Monoclinic Cs3RbSn4Bi2Sb2 from first principles

Cs3RbSn4Bi2Sb2 was derived from CsSnBi (P63mc) by replacing 25% of the Cs by Rb in an ordered pattern, then making a 2 + 2 superlattice of Bi and Sb (100) planes ({0001} on the underlying hexagonal axes).

Structure relaxed by r2SCAN in the program VASP. Relaxed separately: PBEsol (VASP).

Computing times, on virtual CPUs of a shared AMD EPYC server
Method | k-points | One run
r2SCAN (VASP) | 5×3×1 | not given
r2SCAN (GPAW) | 5×3×1 | 59 min on 8 CPUs
PBEsol (VASP) | 5×3×1 | not given
LAK (VASP) | 5×3×1 | not given
B1WC (VASP) | 3×2×1 | not given
HSE06 (VASP) | 3×2×1 | not given
One run is the wall time to compute the 24-atom cell from scratch, at fixed geometry with those k-points, plus any analysis of its bands, orbitals and charges, which differs between methods.

Spin-orbit coupling is left out of the properties listed below, though the crystal holds Bi and Sb. A review of the runs doubts the band gap from B1WC (VASP), as the step to a band edge, which was taken from another method's bands, may not hold here.

The crystal is monoclinic (Pm). Its primitive cell in fractional coordinates:
a, b, c = 4.576, 7.871, 28.229 Å; α, β, γ = 90.03°, 90°, 90°
Sn 0 0.0007 0.8971
Sn 0.5 0.501 0.4014
Sn 0.5 0.4959 0.8976
Sn 0 0.9948 0.4024
Sn 0 0.0014 0.6478
Sn 0.5 0.5023 0.1482
Sn 0.5 0.5023 0.6451
Sn 0 0.0022 0.1444
Rb 0 0.3327 0.9968
Rb 0.5 0.8328 0.5024
Cs 0 0.3331 0.5034
Cs 0.5 0.8337 0.9994
Cs 0.5 0.167 0.7511
Cs 0 0.6675 0.2511
Cs 0 0.6663 0.7505
Cs 0.5 0.1659 0.2497
Sb 0 0.333 0.8488
Sb 0.5 0.831 0.8498
Sb 0.5 0.1632 0.599
Sb 0 0.673 0.5976
Bi 0.5 0.8336 0.3503
Bi 0 0.3299 0.3513
Bi 0 0.6614 0.0961
Bi 0.5 0.1753 0.0945

Property | r2SCAN | PBEsol
Band gap (eV) | 0.28 | n/a
Formation energy (eV/atom) | −0.396 | −0.316
Volume per atom (Å³) | 42.36 | 40.69

The hybrid B1WC in the program VASP disagrees on the band gap, giving 0.56 eV. r2SCAN-L in the program VASP has no result, as it failed a test of convergence.

At 0 K, the machine-learned potential MACE-MPA-0 finds no imaginary vibration in a supercell of 48 atoms.